Relaxed structures from a DFT study of W on Si's site in GeSi (F-43m); ordered model, neutral

They can include metastable forms, forms that only their symmetry keeps from distorting, and reference structures, such as a clean host or a free molecule. Many lattices were held, and may come from another functional.

A supercell with the defect (32 Ge, 31 Si and 1 W atoms, net moment 2 μB), relaxed in r2SCAN:
64
Lattice="0 11.1066 0 -11.1066 0 0 0 0 11.1066" pbc="T T T"
Ge -5.552 0.002 0
Ge -2.779 2.779 0
Ge 0 5.557 0
Ge -8.33 8.33 0
W -9.718 1.391 1.388
Si -4.165 1.39 1.388
Si -6.925 4.184 1.391
Si -1.405 4.183 1.385
Si -9.718 6.944 1.388
Si -4.165 6.944 1.388
Si -6.926 9.704 1.385
Si -1.404 9.705 1.391
Ge -2.779 0.002 2.776
Ge -5.552 2.779 2.776
Ge -0.042 2.82 2.818
Ge -8.33 5.557 2.776
Ge -2.786 5.565 2.778
Ge -5.545 8.324 2.779
Ge 0 8.33 2.776
Ge -8.289 11.068 2.818
Si -6.925 1.393 4.181
Si -1.405 1.388 4.181
Si -9.716 4.183 4.181
Si -4.166 4.167 4.164
Si -6.942 6.943 4.164
Si -1.388 6.945 4.164
Si -9.721 9.705 4.181
Si -4.164 9.721 4.165
Ge -5.544 0.001 5.562
Ge 0 0.002 5.555
Ge -8.33 2.779 5.555
Ge -2.785 2.782 5.562
Ge -5.553 5.555 5.553
Ge -0.002 5.565 5.562
Ge -8.328 8.324 5.562
Ge -2.777 8.332 5.553
Si -9.718 1.39 6.941
Si -4.165 1.391 6.941
Si -6.942 4.167 6.94
Si -1.388 4.167 6.942
Si -9.718 6.944 6.941
Si -4.165 6.944 6.941
Si -6.942 9.721 6.942
Si -1.388 9.721 6.941
Ge -8.33 0.002 8.328
Ge -2.786 0.001 8.321
Ge -5.545 2.781 8.321
Ge 0 2.779 8.328
Ge -8.328 5.565 8.321
Ge -2.777 5.555 8.33
Ge -5.553 8.332 8.33
Ge -0.002 8.324 8.321
Si -6.926 1.388 9.702
Si -1.405 1.393 9.702
Si -9.721 4.184 9.702
Si -4.164 4.167 9.719
Si -6.942 6.945 9.718
Si -1.388 6.943 9.718
Si -9.716 9.704 9.702
Si -4.166 9.721 9.718
Ge -8.289 2.821 11.065
Ge -5.544 5.565 11.104
Ge -2.785 8.324 11.104
Ge -0.041 11.068 11.065

A supercell with the defect (108 Ge, 107 Si and 1 W atoms, net moment 2 μB), relaxed in r2SCAN:
216
Lattice="0 16.6599 0 -16.6599 0 0 0 0 16.6599" pbc="T T T"
Ge -11.103 0 -0.001
Ge -5.554 0 0
Ge -8.329 2.777 0
Ge -2.779 2.777 -0.001
Ge -11.092 5.568 -0.001
Ge -5.554 5.555 -0.001
Ge 0 5.557 -0.001
Ge -13.883 8.331 0
Ge -2.777 8.332 -0.001
Ge -11.105 11.106 -0.001
Ge 0 11.106 0
Ge -13.882 13.881 -0.001
Ge -8.328 13.883 -0.001
Ge -2.79 13.87 -0.001
W -15.272 1.388 1.389
Si -9.717 1.388 1.389
Si -4.166 1.388 1.389
Si -12.477 4.183 1.391
Si -6.942 4.165 1.389
Si -1.407 4.183 1.386
Si -15.272 6.942 1.389
Si -9.71 6.95 1.391
Si -4.174 6.95 1.387
Si -12.495 9.718 1.389
Si -6.942 9.718 1.389
Si -1.389 9.718 1.389
Si -15.272 12.493 1.389
Si -9.71 12.486 1.387
Si -4.174 12.486 1.391
Si -12.477 15.253 1.386
Si -6.942 15.27 1.389
Si -1.407 15.253 1.391
Ge -8.329 0 2.776
Ge -2.779 0 2.777
Ge -11.103 2.777 2.777
Ge -5.554 2.777 2.776
Ge -0.042 2.819 2.819
Ge -13.882 5.557 2.777
Ge -8.328 5.555 2.777
Ge -2.79 5.568 2.777
Ge -11.105 8.332 2.777
Ge -5.557 8.334 2.778
Ge 0 8.331 2.776
Ge -13.883 11.106 2.776
Ge -8.326 11.103 2.778
Ge -2.777 11.106 2.777
Ge -11.092 13.87 2.777
Ge -5.554 13.883 2.777
Ge 0 13.881 2.777
Ge -13.84 16.618 2.819
Si -12.477 1.39 4.184
Si -6.942 1.388 4.166
Si -1.407 1.386 4.184
Si -15.27 4.183 4.184
Si -9.717 4.165 4.166
Si -4.167 4.165 4.166
Si -12.495 6.942 4.166
Si -6.942 6.942 4.166
Si -1.389 6.943 4.166
Si -15.272 9.718 4.166
Si -9.718 9.718 4.166
Si -4.166 9.718 4.166
Si -12.495 12.493 4.166
Si -6.942 12.494 4.166
Si -1.389 12.493 4.166
Si -15.274 15.253 4.184
Si -9.717 15.271 4.166
Si -4.167 15.271 4.166
Ge -11.092 -0.001 5.567
Ge -5.554 0 5.554
Ge 0 0 5.556
Ge -13.882 2.777 5.556
Ge -8.328 2.778 5.554
Ge -2.79 2.778 5.567
Ge -11.107 5.553 5.552
Ge -5.553 5.555 5.554
Ge -0.001 5.568 5.567
Ge -13.882 8.332 5.554
Ge -8.33 8.33 5.554
Ge -2.777 8.331 5.554
Ge -11.105 11.106 5.554
Ge -5.553 11.107 5.554
Ge 0 11.106 5.554
Ge -13.882 13.87 5.567
Ge -8.329 13.883 5.554
Ge -2.776 13.884 5.552
Si -15.272 1.388 6.943
Si -12.495 4.165 6.943
Si -6.942 4.166 6.943
Si -1.389 4.165 6.944
Si -9.719 6.941 6.942
Si -4.166 6.942 6.942
Si -12.494 9.718 6.943
Si -6.942 9.718 6.942
Si -1.39 9.718 6.943
Si -9.718 12.494 6.942
Si -4.165 12.495 6.942
Si -12.495 15.271 6.944
Si -6.942 15.27 6.943
Si -1.389 15.271 6.943
Si -9.71 1.39 6.95
Si -4.174 1.386 6.95
Si -15.27 6.95 6.95
Si -15.274 12.486 6.95
Ge -13.883 0 8.33
Ge -8.326 -0.001 8.333
Ge -2.777 0 8.331
Ge -11.105 2.778 8.331
Ge -5.557 2.778 8.333
Ge 0 2.777 8.33
Ge -13.882 5.555 8.331
Ge -8.33 5.554 8.329
Ge -2.777 5.555 8.33
Ge -11.105 8.33 8.329
Ge -5.553 8.33 8.33
Ge -0.001 8.334 8.333
Ge -13.881 11.103 8.333
Ge -8.329 11.107 8.33
Ge -2.777 11.107 8.329
Ge -11.105 13.883 8.33
Ge -5.553 13.883 8.329
Ge 0 13.883 8.331
Si -12.495 1.388 9.719
Si -6.942 1.388 9.719
Si -1.389 1.388 9.719
Si -15.272 4.165 9.719
Si -9.718 4.166 9.718
Si -4.166 4.166 9.719
Si -12.494 6.942 9.718
Si -6.942 6.942 9.719
Si -1.39 6.942 9.719
Si -15.272 9.718 9.719
Si -9.718 9.718 9.719
Si -4.166 9.718 9.719
Si -12.494 12.494 9.719
Si -6.942 12.494 9.719
Si -1.39 12.494 9.718
Si -15.272 15.27 9.719
Si -9.718 15.27 9.719
Si -4.166 15.27 9.718
Ge -11.105 0 11.105
Ge -5.557 -0.001 11.103
Ge 0 0 11.106
Ge -13.883 2.777 11.106
Ge -8.326 2.778 11.103
Ge -2.777 2.778 11.105
Ge -11.105 5.555 11.106
Ge -5.553 5.554 11.106
Ge 0 5.555 11.105
Ge -13.881 8.334 11.103
Ge -8.329 8.33 11.106
Ge -2.777 8.33 11.106
Ge -11.105 11.107 11.106
Ge -5.553 11.107 11.106
Ge -0.001 11.103 11.103
Ge -13.882 13.883 11.105
Ge -8.33 13.883 11.106
Ge -2.777 13.883 11.106
Si -15.272 1.388 12.494
Si -9.71 1.386 12.487
Si -4.174 1.39 12.487
Si -12.495 4.165 12.493
Si -6.942 4.166 12.495
Si -1.389 4.165 12.494
Si -15.274 6.95 12.487
Si -9.718 6.942 12.495
Si -4.165 6.941 12.496
Si -12.494 9.718 12.495
Si -6.942 9.718 12.495
Si -1.39 9.718 12.495
Si -15.27 12.486 12.487
Si -9.719 12.495 12.496
Si -4.166 12.494 12.495
Si -12.495 15.271 12.494
Si -6.942 15.27 12.495
Si -1.389 15.271 12.493
Ge -13.882 0 13.88
Ge -8.328 0 13.882
Ge -2.79 -0.001 13.869
Ge -11.092 2.778 13.869
Ge -5.554 2.778 13.882
Ge 0 2.777 13.88
Ge -13.882 5.568 13.869
Ge -8.329 5.555 13.882
Ge -2.776 5.553 13.883
Ge -11.105 8.331 13.882
Ge -5.553 8.33 13.882
Ge 0 8.332 13.882
Ge -13.882 11.106 13.882
Ge -8.33 11.107 13.882
Ge -2.777 11.106 13.882
Ge -11.107 13.884 13.883
Ge -5.553 13.883 13.882
Ge -0.001 13.87 13.869
Si -12.477 1.386 15.253
Si -6.942 1.388 15.271
Si -1.407 1.39 15.253
Si -15.274 4.183 15.253
Si -9.717 4.165 15.271
Si -4.167 4.165 15.272
Si -12.495 6.943 15.271
Si -6.942 6.942 15.271
Si -1.389 6.942 15.272
Si -15.272 9.718 15.271
Si -9.718 9.718 15.271
Si -4.166 9.718 15.271
Si -12.495 12.493 15.272
Si -6.942 12.494 15.271
Si -1.389 12.493 15.271
Si -15.27 15.253 15.253
Si -9.717 15.271 15.272
Si -4.167 15.271 15.271
Ge -13.84 2.819 16.617
Ge -0.042 16.618 16.617
Ge -8.326 8.334 16.658
Ge -5.557 11.103 16.658

A supercell with the defect (32 Ge, 31 Si and 1 W atoms, net moment 2 μB), relaxed in HSE06 with r2SCAN's correction to the forces for the k-mesh:
64
Lattice="0 11.0927 0 -11.0927 0 0 0 0 11.0927" pbc="T T T"
Ge -5.543 0.001 -0.001
Ge -2.774 2.774 -0.001
Ge -11.091 5.549 -0.001
Ge -8.319 8.318 -0.001
W -9.707 1.386 1.387
Si -4.16 1.386 1.387
Si -6.917 4.175 1.39
Si -1.404 4.176 1.383
Si -9.707 6.932 1.387
Si -4.16 6.933 1.387
Si -6.917 9.689 1.383
Si -1.404 9.689 1.391
Ge -2.775 0.001 2.772
Ge -5.543 2.774 2.772
Ge -0.043 2.817 2.816
Ge -8.319 5.549 2.772
Ge -2.781 5.556 2.775
Ge -5.537 8.311 2.775
Ge 0.001 8.318 2.772
Ge -8.276 11.05 2.816
Si -6.917 1.39 4.177
Si -1.404 1.382 4.177
Si -9.703 4.176 4.177
Si -4.161 4.158 4.16
Si -6.934 6.931 4.161
Si -1.387 6.933 4.16
Si -9.711 9.689 4.177
Si -4.16 9.706 4.16
Ge 0.001 0.001 5.548
Ge -8.319 2.774 5.548
Ge -5.546 5.547 5.546
Ge -2.772 8.32 5.546
Ge -2.781 2.775 5.554
Ge -0.002 5.556 5.555
Ge -8.317 8.312 5.554
Ge -5.537 11.091 5.555
Si -9.707 1.386 6.933
Si -4.161 1.386 6.934
Si -6.934 4.159 6.933
Si -1.387 4.158 6.934
Si -9.707 6.933 6.934
Si -4.161 6.932 6.934
Si -6.934 9.705 6.935
Si -1.387 9.706 6.933
Ge -8.319 0.001 8.317
Ge -11.091 2.774 8.317
Ge -5.537 2.775 8.31
Ge -2.772 5.547 8.319
Ge -8.317 5.556 8.31
Ge -5.546 8.32 8.319
Ge -0.002 8.312 8.31
Ge -2.781 11.091 8.31
Si -6.917 1.383 9.691
Si -1.403 1.39 9.69
Si -9.71 4.175 9.69
Si -4.16 4.159 9.707
Si -6.934 6.932 9.707
Si -1.387 6.931 9.708
Si -9.703 9.689 9.69
Si -4.161 9.705 9.707
Ge -8.275 2.818 11.048
Ge -0.043 11.05 11.05
Ge -5.537 5.556 11.091
Ge -2.781 8.312 11.091

A supercell with the defect (32 Ge, 31 Si and 1 W atoms, net moment 2 μB), relaxed in PBEsol with r2SCAN's correction to the forces for the k-mesh:
64
Lattice="0 11.1205 0 -11.1205 0 0 0 0 11.1205" pbc="T T T"
Ge -5.558 0 0
Ge -2.783 2.779 0.001
Ge 0 5.562 0
Ge -8.341 8.337 0.001
W -9.729 1.391 1.389
Si -4.172 1.388 1.391
Si -6.936 4.185 1.397
Si -1.407 4.183 1.386
Si -9.732 6.948 1.391
Si -4.17 6.95 1.39
Si -6.938 9.714 1.386
Si -1.405 9.715 1.394
Ge -2.782 0 2.78
Ge -5.558 2.78 2.78
Ge -0.03 2.812 2.811
Ge -8.341 5.562 2.78
Ge -2.787 5.57 2.781
Ge -5.551 8.333 2.782
Ge 0.001 8.339 2.779
Ge -8.308 11.09 2.81
Si -6.938 1.394 4.187
Si -1.406 1.386 4.186
Si -9.726 4.183 4.187
Si -4.172 4.17 4.169
Si -6.951 6.949 4.169
Si -1.39 6.951 4.17
Si -9.735 9.715 4.185
Si -4.169 9.73 4.171
Ge 0.001 0 5.562
Ge -8.341 2.779 5.563
Ge -2.787 2.785 5.567
Ge -5.56 5.561 5.56
Ge -0.001 5.57 5.567
Ge -8.335 8.334 5.567
Ge -2.78 8.34 5.56
Ge -5.551 11.119 5.568
Si -6.952 4.169 6.949
Si -1.39 9.73 6.949
Si -9.732 1.388 6.952
Si -4.171 1.391 6.951
Si -1.389 4.17 6.952
Si -4.171 6.949 6.951
Si -9.73 6.95 6.951
Si -6.951 9.731 6.952
Ge -8.341 0 8.338
Ge -5.553 2.783 8.333
Ge 0 2.78 8.338
Ge -8.337 5.568 8.332
Ge -2.779 5.561 8.34
Ge -5.559 8.341 8.34
Ge -0.002 8.333 8.331
Ge -2.787 11.119 8.331
Si -6.936 1.383 9.716
Si -1.407 1.394 9.718
Si -9.737 4.185 9.716
Si -4.169 4.169 9.732
Si -1.389 6.949 9.731
Si -6.951 6.951 9.732
Si -9.726 9.714 9.718
Si -4.172 9.731 9.731
Ge -8.308 2.813 11.088
Ge -5.552 5.568 11.117
Ge -2.787 8.334 11.115
Ge -0.03 11.09 11.088
